Relaxed structures: Bi2TiWO8

The amount of N in Bi2TiWO8 was varied, by putting it in place of one O atom (site 4 of 4) in cells of 24 and 12 atoms. In each cell the atoms and the lattice relaxed.

N substituting for O (site 4 of 4) in Bi2TiWO8 (C2), 6.25% N, spin-polarized, relaxed in PBE (VASP):
24
Lattice="-5.7919 2.7843 2.7577 5.8232 2.848 2.7561 0.0257 4.6224 -5.5757" pbc="T T T"
O 0.532 6.036 -3.501
Ti 1.697 4.906 -2.667
Bi -1.055 7.35 -2.729
O 5.24 6.427 -1.925
O 0.615 3.747 -1.789
O -2.243 4.193 -1.661
O 2.583 6.067 -1.397
O -3.293 6.399 -1.059
O -0.572 6.351 -0.704
Bi 1.509 2.496 -0.207
W -1.848 5.129 -0.057
Bi 4.385 5.149 -0.046
Bi 1.521 7.664 0.069
O -0.724 3.956 0.758
N -3.398 3.919 0.853
O 2.616 4.281 1.321
O 3.317 1.682 1.532
O -2.373 6.217 1.453
O 0.695 6.496 1.821
O 5.258 3.906 1.917
Ti 1.682 5.191 2.664
W 4.042 2.852 2.753
O 0.485 4.085 3.515
O 3.217 4.063 3.916

N substituting for O (site 4 of 4) in Bi2TiWO8 (C2), 12.5% N, spin-polarized, relaxed in PBE (VASP):
12
Lattice="0.0522 5.1068 -0.0099 -0.0276 -0.5247 -5.543 -5.8171 -2.3497 2.7541" pbc="T T T"
O -0.712 3.519 -4.68
O -2.61 0.764 -4.284
Bi -4.328 -0.402 -2.811
Bi -1.111 2.196 -2.676
O -2.323 -1.058 -1.523
O -3.246 1.299 -1.239
O -5.224 -1.483 -0.778
O -0.568 1.139 -0.701
W -1.913 -0.008 -0.023
Ti -4.108 2.344 0.04
O -5.29 1.191 0.85
N -3.373 -1.213 1.043
